Relaxed structures: SrRhGe2Si

One point defect at a time was put into SrRhGe2Si: Ge vacancy; Si-on-Ge antisite; Rh interstitial. The perfect cell has 25 atoms. Its lattice was held, and the atoms relaxed.

A neutral Ge vacancy in SrRhGe2Si (I4mm), 25-atom cell, relaxed in r2SCAN:
24
Lattice="2.2103 6.6308 4.9725 2.2103 6.6308 -4.9725 -6.6308 2.2103 -4.9725" pbc="T T T"
Ge -4.462 6.634 -7.494
Ge -2.19 8.793 -7.478
Sr -2.145 6.6 -5.019
Sr -2.21 11.051 -5.008
Si -4.421 4.421 -4.058
Si -4.271 8.807 -4.029
Si -0.021 8.912 -4.04
Si -0.15 13.296 -4.029
Ge -2.184 4.453 -2.548
Ge 0 6.631 -2.52
Ge -4.441 6.679 -2.505
Ge -2.169 8.838 -2.521
Ge 2.184 8.809 -2.548
Ge 0.038 11.113 -2.524
Rh -2.212 2.298 -1.384
Rh -2.204 6.633 -1.379
Rh 2.204 6.628 -1.379
Rh 2.212 10.963 -1.384
Rh -2.21 11.051 -1.432
Sr -0.065 0.03 -0.046
Sr 0.007 4.43 0.04
Sr -0.007 8.832 0.04
Si 2.231 10.98 0.932
Ge 2.173 8.779 2.448

A neutral Ge vacancy in SrRhGe2Si (I4mm), 25-atom cell, relaxed in PBEsol:
24
Lattice="2.1911 6.5734 4.9558 2.1911 6.5734 -4.9558 -6.5734 2.1911 -4.9558" pbc="T T T"
Ge -4.425 6.578 -7.466
Ge -2.176 8.721 -7.454
Sr -2.134 6.547 -4.991
Sr 2.134 6.6 -4.991
Sr -2.191 10.956 -4.98
Si -4.382 4.382 -4.038
Si -4.248 8.735 -4.018
Si -0.02 8.829 -4.038
Si -0.134 13.177 -4.018
Ge -2.172 4.397 -2.533
Ge -4.397 6.617 -2.499
Ge 0 6.573 -2.521
Ge 2.172 8.749 -2.533
Ge -2.148 8.76 -2.51
Ge 0.031 11.02 -2.52
Rh -2.191 2.241 -1.388
Rh -2.182 6.57 -1.373
Rh 2.182 6.577 -1.373
Rh 2.191 10.906 -1.388
Rh -2.191 10.956 -1.417
Sr 0.003 4.385 0.039
Sr -0.003 8.762 0.039
Si 2.211 10.891 0.918
Ge 2.161 8.701 2.436

A neutral Si-on-Ge antisite in SrRhGe2Si (I4mm), 25-atom cell, relaxed in r2SCAN:
25
Lattice="2.2103 6.6308 4.9725 2.2103 6.6308 -4.9725 -6.6308 2.2103 -4.9725" pbc="T T T"
Sr -4.408 8.835 -9.934
Ge -4.418 6.636 -7.493
Ge -2.211 8.824 -7.496
Sr -2.223 6.637 -4.962
Sr -2.21 11.051 -4.966
Si -4.421 4.421 -4.044
Si 0 8.825 -4.048
Ge -2.213 4.401 -2.519
Ge -4.42 6.648 -2.524
Ge 0 6.631 -2.518
Ge -2.213 8.836 -2.52
Ge 2.213 8.861 -2.519
Ge 0.002 11.067 -2.529
Rh -2.21 2.151 -1.425
Rh -2.209 6.622 -1.403
Rh 2.209 6.64 -1.403
Rh -2.21 11.051 -1.409
Rh 2.21 11.11 -1.425
Sr 0 4.413 0.001
Sr 0 8.849 0.001
Si -2.157 6.628 0.939
Si 2.157 6.634 0.939
Si 2.211 11.067 0.924
Ge 2.208 8.825 2.444
Si 0 6.631 2.478

A neutral Si-on-Ge antisite in SrRhGe2Si (I4mm), 25-atom cell, relaxed in PBEsol:
25
Lattice="2.1911 6.5734 4.9558 2.1911 6.5734 -4.9558 -6.5734 2.1911 -4.9558" pbc="T T T"
Sr -4.371 8.759 -9.898
Ge -4.379 6.579 -7.47
Ge -2.192 8.751 -7.473
Sr -2.202 6.579 -4.942
Sr -2.191 10.956 -4.945
Si -4.382 4.382 -4.035
Si -0.002 8.751 -4.04
Ge -2.192 4.363 -2.51
Ge -4.381 6.587 -2.517
Ge 0 6.573 -2.511
Ge -2.195 8.759 -2.514
Ge 2.192 8.783 -2.51
Ge 0.001 10.967 -2.522
Rh -2.19 2.135 -1.418
Rh -2.19 6.564 -1.396
Rh 2.19 6.582 -1.396
Rh -2.191 10.956 -1.402
Rh 2.19 11.012 -1.418
Sr 0 4.376 0.008
Sr 0 8.771 0.008
Si -2.139 6.571 0.931
Si 2.139 6.576 0.931
Si 2.193 10.969 0.916
Ge 2.19 8.753 2.434
Si 0 6.573 2.468

A neutral Rh interstitial in SrRhGe2Si (I4mm), 25-atom cell, relaxed in r2SCAN:
26
Lattice="2.2103 6.6308 4.9725 2.2103 6.6308 -4.9725 -6.6308 2.2103 -4.9725" pbc="T T T"
Ge -4.504 6.615 -7.56
Ge -2.215 8.884 -7.471
Sr -2.605 6.645 -5.007
Sr -2.21 11.041 -4.989
Rh 0 6.62 -4.913
Si -0.001 8.813 -4.094
Si -4.421 4.41 -4.026
Ge -2.195 4.446 -2.571
Ge -2.127 8.835 -2.588
Ge 2.195 8.795 -2.571
Ge -4.416 6.566 -2.498
Ge 0 6.62 -2.457
Ge -0.012 11.01 -2.546
Rh -2.205 2.284 -1.475
Rh 2.205 10.957 -1.475
Rh -2.197 6.62 -1.381
Rh 2.197 6.621 -1.381
Rh -2.21 11.041 -1.429
Sr -0.003 4.397 0.002
Sr -4.026 8.805 -0.035
Sr 0.003 8.843 0.002
Si 2.211 11.058 0.878
Si -2.163 6.554 0.974
Si 2.163 6.686 0.974
Ge 2.222 8.861 2.426
Ge 0 6.62 2.505

A neutral Rh interstitial in SrRhGe2Si (I4mm), 25-atom cell, relaxed in PBEsol:
26
Lattice="2.1911 6.5734 4.9558 2.1911 6.5734 -4.9558 -6.5734 2.1911 -4.9558" pbc="T T T"
Ge -4.456 6.56 -7.538
Ge -2.194 8.794 -7.45
Sr -2.588 6.585 -4.985
Sr -2.191 10.945 -4.974
Rh 0 6.563 -4.895
Si 0.003 8.754 -4.08
Si -4.382 4.372 -4.02
Ge -2.173 4.41 -2.566
Ge 2.173 8.716 -2.566
Ge -2.118 8.756 -2.582
Ge -4.38 6.523 -2.494
Ge -0.011 10.917 -2.536
Ge 0 6.563 -2.447
Rh -2.186 2.263 -1.464
Rh 2.186 10.863 -1.464
Rh -2.182 6.565 -1.374
Rh 2.182 6.56 -1.374
Rh -2.191 10.945 -1.421
Sr -0.001 4.363 0.005
Sr -3.986 8.732 -0.029
Sr 0.001 8.763 0.005
Si 2.188 10.945 0.876
Si -2.146 6.502 0.965
Si 2.146 6.624 0.965
Ge 2.202 8.782 2.42
Ge 0 6.563 2.491
